Relaxed structures: TaNiSi2

Films of TaNiSi2 with (100) faces were cut to different thicknesses. Each has the bulk's composition, and bare surfaces. Indices refer to the conventional cell of the ordered crystal (Pmn21). The in-plane lattice was held at the bulk's, and all atoms relaxed.

The (100) surface of TaNiSi2 (Pmn21), 4.1 Å film, relaxed in PBE (Quantum ESPRESSO):
8
Lattice="5.348 0 0 0 4.9204 0 0 0 15.0398" pbc="T T F"
Si 4.023 1.877 6.349
Si 2.023 0.501 6.399
Ni 2.127 3.131 6.504
Ta 4.823 4.332 6.896
Ta 0.525 1.872 8.144
Ni 3.221 0.671 8.536
Si 3.325 2.961 8.641
Si 1.325 4.337 8.691

The (100) surface of TaNiSi2 (Pmn21), 6.1 Å film, relaxed in PBE (Quantum ESPRESSO):
12
Lattice="5.348 0 0 0 4.9204 0 0 0 17.0796" pbc="T T F"
Si 1.901 0.574 6.41
Si 4.122 1.857 6.366
Ni 2.098 3.086 6.65
Ta 4.82 4.323 6.874
Ni 3.217 0.763 8.54
Ta 0.511 1.794 8.54
Si 3.429 2.994 8.54
Si 1.388 4.292 8.54
Ta 4.82 4.323 10.205
Ni 2.098 3.086 10.43
Si 1.901 0.574 10.669
Si 4.122 1.857 10.714

The (100) surface of TaNiSi2 (Pmn21), 8.2 Å film, relaxed in PBE (Quantum ESPRESSO):
16
Lattice="5.348 0 0 0 4.9204 0 0 0 19.1194" pbc="T T F"
Si 4.194 1.88 6.327
Si 1.982 0.578 6.481
Ni 2.127 3.081 6.632
Ta 4.825 4.345 6.918
Ta 0.501 1.81 8.541
Si 3.428 3.031 8.532
Ni 3.235 0.69 8.638
Si 1.323 4.266 8.585
Si 4.025 1.806 10.534
Ni 2.113 3.151 10.481
Si 1.92 0.571 10.588
Ta 4.847 4.27 10.578
Ta 0.523 1.885 12.201
Ni 3.221 0.621 12.487
Si 3.366 3.038 12.639
Si 1.155 4.34 12.792
